Magnetic moments of CoNi2As3 (Cmc21)

The starting structure is that of NiP (Cmc21), with the Ni on one of its sites replaced by Co, and P replaced by As.

VASP relaxed the atoms and the lattice in PBE, with PBE PAW potentials (Co, Ni_pv, As), a 520 eV cutoff, Gaussian smearing of 0.1 eV and 5×5×5 k-points along the computed cell's own vectors. The spins are collinear and spin–orbit coupling is left out, so no moment has an orbital part. An atom's moment is the part within a sphere round it, so the atoms' moments needn't add up to the cell's.

Computing times, on virtual CPUs of a shared server
Method | k-points | Work | Runs | Total CPU time
PBE (VASP) | 5×5×5 | 1 cell of 12 atoms, relaxed | 9 | 4.3 h
A total includes any relaxation, mostly from another method's geometry, and further runs for band edges, spin states, other properties or references, whose cells and meshes can differ.

The PBE formation energy is against the pure elements, each relaxed by the same method, and has no fitted corrections. In a test on known compounds, such values lay typically 0.05 eV per atom from measured enthalpies, and over 0.18 in one case of ten. It doesn't show whether the crystal is stable against other compounds.

The crystal is orthorhombic, Cmc21 (No. 36), with a = 10.854 Å, b = 6.155 Å, c = 5.086 Å. These and the sites are of the conventional cell, and the computed one has 12 atoms.

Element | Site | Position | Spin moment in PBE (μB)
Co | 4a | 0, 0.0476, 0.3610 | 0.00
Ni | 8b | 0.1556, 0.4641, 0.3723 | 0.00
As | 8b | 0.1625, 0.1646, 0.0758 | 0.00
As | 4a | 0, 0.6789, 0.1715 | 0.00

Property | Method and value
Net spin moment of the 12-atom cell | PBE gives 0.00 μB
Formation energy | PBE gives −0.287 eV/atom
Volume | PBE gives 14.16 Å³ per atom

In PBE the state given has no atom with a moment of 0.1 μB or more, and no gap or one of under 0.1 eV. Its spins started with sizes of 2.5 μB on Co and 1.5 μB on Ni. The crystal was first relaxed from a start with parallel spins, and two other patterns of signs were then tried at that geometry. Both ended with much the same moments as the first. An order that wasn't tried may lie lower. The relaxation kept the symmetry of the atoms and their starting spins. Any distortions of under 0.02 Å were then averaged out.